Crystal record: RbLiAuBr4 (Pmmm)

RbLiAuBr4 was modelled from K2AuBr4 (P4/mmm) by replacing 50% of the K by Rb in an ordered pattern, then replacing K by Li.

Method
We optimised the atoms and lattice with plane-wave r2SCAN in VASP, keeping the symmetry. For comparison we relaxed it with PBEsol (VASP) and the machine-learned potential MACE-MPA-0.

Computing times, on virtual CPUs of a shared Intel Xeon server
Method | k-points | One run
r2SCAN (VASP) | 5×5×8 | not given
r2SCAN (GPAW) | 5×5×8 | 5.5 min on 4 CPUs
PBEsol (VASP) | 5×5×8 | not given
MS-PBEl (VASP) | 5×5×8 | not given
MACE-MPA-0 | n/a | under 1 s on 1 CPU
One run is the wall time to compute the 7-atom cell from scratch, at fixed geometry with those k-points, plus any analysis of its bands, orbitals and charges, which differs between methods.

A machine-learned potential finds that this structure, once disturbed, distorts and gains at least 64 meV per atom. The formation energy's elemental references include the Br2 molecule. The density of states is a broadened average over interpolated bands, and can be 20% or more from the value at the Fermi level itself.

Properties
Property | r2SCAN | PBEsol | MACE-MPA-0
Formation energy (eV/atom) | −1.173 | −1.049 | −1.078
Volume per atom (Å³) | 31.71 | 30.48 | 33.84
Density of states at E_F (states/eV per atom) | 0.26 | 0.22 | n/a

It has no band gap in r2SCAN, and the states at the Fermi level are mainly Br p and Au d. The hybrid HSE06 in the program VASP has no result, as it failed a test of convergence.

Stability
At 0 K, MACE-MPA-0 finds it unstable, with imaginary vibration at the zone centre (down to 149i cm⁻¹).

Structure
The crystal is orthorhombic (Pmmm). Its primitive cell in extended XYZ format, in Å:
7
Lattice="7.2025 0 0 0 7.7794 0 0 0 3.9621" pbc="T T T"
Rb 0 3.89 1.981
Li 3.601 0 1.981
Br 1.898 1.734 0
Br 5.304 6.045 0
Br 5.304 1.734 0
Br 1.898 6.045 0
Au 0 0 0